Relaxed structures: Zr6PdBi2

One point defect at a time was put into Zr6PdBi2: Zr vacancy (13-fold site); Zr vacancy (14-fold site). The perfect cell has 27 atoms. Its lattice was held, and the atoms relaxed.

Zr6PdBi2 (P31m), relaxed in r2SCAN:
{"group": "P31m", "cell": {"a": 7.954, "c": 3.74}, "sites": [["Bi", "2b", "1/3", "2/3", 0.0001], ["Pd", "1a", 0, 0, 0.4996], ["Zr", "3c", 0, 0.401, 0.5001], ["Zr", "3c", 0, 0.7535, 0.9999]]}

Zr6PdBi2 (P31m), relaxed in PBEsol:
{"group": "P31m", "cell": {"a": 7.89, "c": 3.685}, "sites": [["Bi", "2b", "1/3", "2/3", 0.9999], ["Pd", "1a", 0, 0, 0.5004], ["Zr", "3c", 0, 0.2478, 0], ["Zr", "3c", 0, 0.6005, 0.4999]]}

A neutral Zr vacancy (13-fold site) in Zr6PdBi2 (P31m), 27-atom cell, relaxed in r2SCAN:
26
Lattice="-7.9544 0 3.74 3.9772 -6.8887 3.74 3.9772 6.8887 3.74" pbc="T T T"
Zr 1.609 -2.761 1.879
Zr -3.195 0.013 1.879
Pd -0.01 -0.017 1.914
Bi 0.034 -4.607 3.738
Bi -4.006 -2.274 3.738
Zr 2 -0.022 3.69
Zr -1.019 1.721 3.69
Zr 2.998 5.193 3.74
Zr 3.011 -5.214 3.791
Bi 4.012 -2.364 3.816
Zr -0.997 -1.727 3.77
Zr -6.021 0.001 3.791
Bi -4.053 2.292 3.816
Zr -2.372 -4.108 5.529
Zr 1.535 -2.753 5.63
Zr -3.152 -0.047 5.63
Pd 0.026 0.045 5.557
Zr 4.775 0.049 5.584
Zr -2.345 4.16 5.584
Zr 1.616 2.799 5.695
Bi 4.027 -2.332 7.41
Bi -4.034 2.321 7.41
Zr -0.969 -1.678 7.455
Zr 1.967 -0.012 7.47
Zr -0.994 1.698 7.47
Pd -0.008 -0.013 9.357

A neutral Zr vacancy (13-fold site) in Zr6PdBi2 (P31m), 27-atom cell, relaxed in PBEsol:
26
Lattice="-7.8897 0 3.6847 3.9448 -6.8327 3.6847 3.9448 6.8327 3.6847" pbc="T T T"
Zr 1.593 -2.734 1.849
Zr -3.164 0.013 1.849
Pd -0.013 -0.022 1.882
Zr 1.994 -0.026 3.635
Zr -1.02 1.714 3.635
Zr 2.977 -5.16 3.739
Bi 0.031 -4.567 3.681
Bi -3.97 -2.257 3.681
Zr -0.994 -1.722 3.712
Zr -5.957 -0.002 3.739
Zr 2.968 5.14 3.672
Bi 3.982 -2.348 3.768
Bi -4.025 2.274 3.768
Zr -2.356 -4.081 5.455
Zr 1.516 -2.724 5.55
Zr -3.117 -0.049 5.55
Pd 0.023 0.04 5.479
Zr 4.747 0.052 5.499
Zr -2.329 4.137 5.499
Zr 1.595 2.762 5.6
Bi 3.998 -2.318 7.292
Bi -4.006 2.304 7.292
Zr -0.966 -1.673 7.358
Zr 1.964 -0.01 7.358
Zr -0.991 1.696 7.358
Pd 0.002 0.003 9.22

A neutral Zr vacancy (14-fold site) in Zr6PdBi2 (P31m), 27-atom cell, relaxed in r2SCAN:
26
Lattice="-7.9544 0 3.74 3.9772 -6.8887 3.74 3.9772 6.8887 3.74" pbc="T T T"
Pd -0.088 -0.153 1.788
Zr 1.57 2.72 1.829
Zr 1.581 -2.739 1.893
Zr -3.163 0 1.893
Zr 3.005 -5.22 3.73
Bi 0.008 -4.58 3.738
Bi -3.97 -2.283 3.738
Bi 3.972 -2.297 3.744
Zr -6.024 -0.008 3.73
Zr 1.95 0.018 3.691
Zr -0.959 1.698 3.691
Bi -3.975 2.291 3.744
Bi 3.93 2.44 3.728
Bi 0.148 4.624 3.728
Zr -0.966 -1.673 3.869
Zr 4.744 0.045 5.537
Zr -2.332 4.131 5.537
Zr -2.397 -4.151 5.614
Pd 0.035 0.061 5.629
Zr 1.574 2.727 5.65
Zr 1.636 -2.754 5.653
Zr -3.203 0.04 5.653
Zr -0.976 -1.691 7.371
Zr 1.964 -0.005 7.545
Zr -0.987 1.699 7.545
Pd -0.071 -0.124 9.415

A neutral Zr vacancy (14-fold site) in Zr6PdBi2 (P31m), 27-atom cell, relaxed in PBEsol:
26
Lattice="-7.8897 0 3.6847 3.9448 -6.8327 3.6847 3.9448 6.8327 3.6847" pbc="T T T"
Pd -0.091 -0.158 1.745
Zr 1.54 2.668 1.787
Zr 1.565 -2.708 1.867
Zr -3.128 0.002 1.867
Zr 1.943 0.02 3.633
Zr -0.954 1.693 3.633
Zr 2.971 -5.164 3.67
Bi 0.004 -4.54 3.685
Bi -3.934 -2.266 3.685
Bi 3.938 -2.275 3.689
Zr -5.958 -0.009 3.67
Bi -3.939 2.273 3.689
Bi 3.883 2.443 3.665
Bi 0.175 4.584 3.665
Zr -0.961 -1.665 3.808
Zr 4.707 0.06 5.445
Zr -2.302 4.107 5.445
Zr -2.386 -4.132 5.536
Zr 1.619 -2.72 5.574
Zr -3.165 0.043 5.574
Pd 0.033 0.056 5.556
Zr 1.549 2.684 5.572
Zr -0.974 -1.688 7.279
Zr 1.965 -0.015 7.441
Zr -0.995 1.694 7.441
Pd -0.074 -0.129 9.285
